Relaxed structures: TiNbN2

The Ti and Nb atoms of TiNbN2 were arranged in different patterns on the sites that they share. All patterns used one cell of 16 atoms with 8 of these sites, and the atoms and the lattice relaxed.

TiNbN2 (R-3m), relaxed in PBE:
{"group": "R-3m", "cell": {"a": 3.053, "c": 15.15}, "sites": [["N", "6c", 0, 0, 0.2551], ["Nb", "3b", 0, 0, 0.5], ["Ti", "3a", 0, 0, 0]]}
